Rb2Fe3GeF12 (C2/m)

The starting structure is that of Cs2Cu3SnF12 (R-3m), with Cu replaced by Fe, Cs replaced by Rb, and Sn replaced by Ge.

Method
VASP relaxed the atoms and the lattice in PBE+U, with PBE PAW potentials (F, Fe_pv, Ge_d, Rb_sv), a 520 eV cutoff, Gaussian smearing of 0.05 eV, U = 5.3 eV on Fe d and 4×4×4 k-points along the computed cell's own vectors. r2SCAN was run once at that geometry, with no U, from the same starting spins. The spins are collinear and spin–orbit coupling is left out, so no moment has an orbital part. An atom's moment is the part within a sphere round it, so the atoms' moments needn't add up to the cell's. In a test, such moments on V to Ni lay typically 0.2 to 0.4 μB from measured ordered moments. In a test, a search of spin orders like the one below ended with antiparallel spins for three in four known antiferromagnets, and with parallel ones for seven in eight ferromagnets.

Computing times, on virtual CPUs of a shared Intel Xeon server
Method | k-points | Work | Runs | Total CPU time
PBE+U (VASP) | 4×4×4 | 1 cell of 18 atoms, relaxed | 7 | 8.7 h
r2SCAN (VASP) | 4×4×4 | 1 cell of 18 atoms, fixed geometry | 1 | 3.6 h
A total includes any relaxation, mostly from another method's geometry, and further runs for band edges, spin states, other properties or references, whose cells and meshes can differ.

The relaxed crystal lies within 0.1 Å of the higher symmetry R-3m. In a test of crystals so near a higher symmetry, about one in twenty had stopped over 1 meV per atom short of its minimum. The PBE+U formation energy is against the pure elements, each relaxed by the same method but with no U on Fe. It includes the fitted corrections of Wang et al. (2021) that the Materials Project uses: −0.462 eV for each F and −2.256 eV for each Fe. In a test on known compounds, such values lay typically 0.05 eV per atom from measured enthalpies, and over 0.18 in one case of ten. It doesn't show whether the crystal is stable against other compounds.

Results
Property | Method and value
Net spin moment of the 18-atom cell | PBE+U gives 4.00 μB, r2SCAN gives 4.00 μB
Formation energy | PBE+U gives −2.789 eV/atom
Volume | PBE+U gives 16.56 Å³ per atom

In PBE+U the state given has antiparallel spins that don't cancel, and a gap at the computed k-points. Its spins started with sizes of 5 μB on Fe. The crystal was first relaxed from a start with parallel spins, and one other pattern of signs was then tried at that geometry. That lay 6 meV per atom of Fe below the first state, so it was relaxed in its turn and is the one given. The first had parallel spins, with a net moment of 12.00 μB for this cell. So small a difference leaves the true order open. The relaxation kept the symmetry of the atoms and their starting spins. Any distortions of under 0.02 Å were then averaged out. The crystal started in the space group R-3m and ended in C2/m. That change may belong to this one state at 0 K, and need not be seen in a sample.

Structure
The crystal is monoclinic, C2/m (No. 12), with a = 12.764 Å, b = 7.386 Å, c = 7.621 Å, β = 123.9°. These and the sites are of the conventional cell, and the computed one has 18 atoms.

Element | Site | Position | Spin moment in PBE+U (μB) | Spin moment in r2SCAN (μB)
F | 4i | 0.8342, 0, 0.0908 | 0.04 | 0.07
F | 8j | 0.1282, 0.2951, 0.0894 | 0.00 | 0.00
F | 4i | 0.5644, 0, 0.3370 | −0.01 | −0.01
F | 8j | 0.3864, 0.1777, 0.3373 | 0.01 | 0.02
Fe | 4e | 1/4, 1/4, 0 | 3.78 | 3.70
Fe | 2b | 0, 1/2, 0 | −3.78 | −3.68
Ge | 2d | 0, 1/2, 1/2 | 0.00 | 0.01
Rb | 4i | 0.1086, 0, 0.3263 | 0.00 | 0.00